Relaxed structures: In2AlGaO6

One point defect at a time was put into In2AlGaO6: In-on-Al antisite; Li interstitial. The perfect cell has 40 atoms. Its lattice was held, and the atoms relaxed.

A neutral In-on-Al antisite in In2AlGaO6 (R3), 40-atom cell, relaxed in PBE (VASP):
{"group": "R3", "cell": {"a": 10.581, "c": 13.94}, "sites": [["Al", "9b", 0.0014, 0.5006, 0.1013], ["Ga", "3a", 0, 0, 0.889], ["Ga", "9b", 0.1697, 0.3399, 0.2273], ["In", "3a", 0, 0, 0.1099], ["In", "3a", 0, 0, 0.3926], ["In", "3a", 0, 0, 0.6072], ["In", "9b", 0.0015, 0.5015, 0.6085], ["In", "9b", 0.0062, 0.5035, 0.3917], ["O", "9b", 0.0032, 0.6384, 0.0056], ["O", "9b", 0.0038, 0.3356, 0.4976], ["O", "9b", 0.0102, 0.8422, 0.5011], ["O", "9b", 0.0281, 0.1962, 0.3351], ["O", "9b", 0.1466, 0.0061, 0.9949], ["O", "9b", 0.1529, 0.672, 0.8365], ["O", "9b", 0.1643, 0.67, 0.4981], ["O", "9b", 0.1713, 0.4712, 0.336]]}

A neutral Li interstitial in In2AlGaO6 (R3), 40-atom cell, relaxed in PBE (VASP):
{"group": "R3", "cell": {"a": 10.581, "c": 13.94}, "sites": [["Al", "3a", 0, 0, 0.083], ["Al", "9b", 0.0022, 0.5011, 0.1005], ["Ga", "3a", 0, 0, 0.8832], ["Ga", "9b", 0.0012, 0.502, 0.8916], ["In", "3a", 0, 0, 0.4193], ["In", "3a", 0, 0, 0.6256], ["In", "9b", 0.1651, 0.3349, 0.9401], ["In", "9b", 0.1662, 0.8311, 0.7242], ["Li", "3a", 0, 0, 0.2477], ["O", "9b", 0.0034, 0.3347, 0.4981], ["O", "9b", 0.0068, 0.641, 0.0041], ["O", "9b", 0.0122, 0.8362, 0.5076], ["O", "9b", 0.0266, 0.1839, 0.3356], ["O", "9b", 0.1377, 0.0004, 0.9965], ["O", "9b", 0.1568, 0.1536, 0.1641], ["O", "9b", 0.1608, 0.6676, 0.4962], ["O", "9b", 0.1635, 0.4632, 0.3371]]}
